Monoclinic Mo2ReS5Se from first principles

The starting structure is that of MoS2 (R3m), with 1/6 of the S replaced by Se and 1/3 of the Mo replaced by Re in one ordered arrangement.

Method
PBE+D3(BJ): plane-wave DFT (GPAW), gave the structure

Computing times, on virtual CPUs of a shared server
Method | k-points | One run
PBE+D3(BJ) (GPAW) | 9×5×9 | 4.2 min on 8 CPUs
One run is the wall time to compute the 9-atom cell from scratch, at fixed geometry with those k-points, plus any analysis of its bands, orbitals and charges, which differs between methods.

The density of states is a broadened average over interpolated bands, and can be 20% or more from the value at the Fermi level itself. The formation energy's elemental references include the S8 molecule.

Properties
Formation energy (eV/atom): PBE+D3(BJ) gives −0.758
Volume per atom (Å³): PBE+D3(BJ) gives 17.38
Density of states at E_F (states/eV per atom): PBE+D3(BJ) gives 0.50

It has no band gap in PBE+D3(BJ), and the states at the Fermi level are mainly Re d and Mo d.

Structure
The crystal is monoclinic, Cm (No. 8), with a = 15.197 Å, b = 3.148 Å, c = 7.080 Å, β = 112.6°. Its sites are S 2a (0.6140, 0, 0.965), 2a (0.5000, 0, 0.257), 2a (0.9467, 0, 0.634), 2a (0.2792, 0, 0.299), 2a (0.1642, 0, 0.582); Se 2a (0.8260, 0, 0.938); Mo 2a (0.0013, 0, 0), 2a (0.3343, 0, 0.666); Re 2a (0.6664, 0, 0.329).